Crystal record: Cd2SnPbPSb3 (P1)

Cd2SnPbPSb3 was modelled from Cd2Sn2PSb3 (C2) by replacing 50% of the Sn by Pb in an ordered pattern.

The geometry is from r2SCAN (our DFT code, 500 eV cutoff). Values from PBEsol (our DFT code), the machine-learned potential PET-OMat-S and TM (VASP) follow a separate relaxation.

Computing times, on virtual CPUs of a shared AMD EPYC server
Method | k-points | One run
r2SCAN (our DFT code) | 6×6×6 | 2.9 min on 2 CPUs
PBEsol (our DFT code) | 6×6×6 | 3.1 min on 1 CPU
LAK (VASP) | 6×6×6 | not given
TM (VASP) | 6×6×6 | not given
HSE06 (our DFT code) | 6×6×6 | 3.5 min on 8 CPUs
HISS (our DFT code) | 6×6×6 | 2.4 min on 8 CPUs
PET-OMat-S | n/a | under 1 s on 1 CPU
One run is the wall time to compute the 8-atom cell from scratch, at fixed geometry with those k-points, plus any analysis of its bands, orbitals and charges, which differs between methods.

The formation energy's elemental references include orthorhombic P. TM is Tao and Mo's meta-GGA, which comes from an expansion of the density matrix. The density of states is a broadened average over interpolated bands, and can be 20% or more from the value at the Fermi level itself.

Property | r2SCAN | PBEsol | PET-OMat-S | TM
Formation energy (eV/atom) | −0.042 | 0.061 | 0.026 | 0.123
Volume per atom (Å³) | 33.15 | 32.41 | 34.30 | 32.35
Bulk modulus (GPa) | n/a | n/a | 37 | n/a
Density of states within 0.4 eV of E_F (states/eV per atom) | 0.10 | 0.14 | n/a | 0.12

It has no band gap in r2SCAN.

At 0 K, r2SCAN finds no imaginary vibration at the zone centre.

Triclinic, P1 (No. 1), with a = 6.407 Å, b = 6.474 Å, c = 7.807 Å, α = 114.4°, β = 113.4°, γ = 90.2°
P (0.496, 0.767, 0.005)
Cd (0.161, 0.888, 0.774), (0.840, 0.115, 0.231)
Pb (0.616, 0.413, 0.755)
Sn (0.384, 0.658, 0.241)
Sb (0.008, 0.271, 0.006), (0.234, 0.015, 0.495), (0.762, 0.530, 0.493)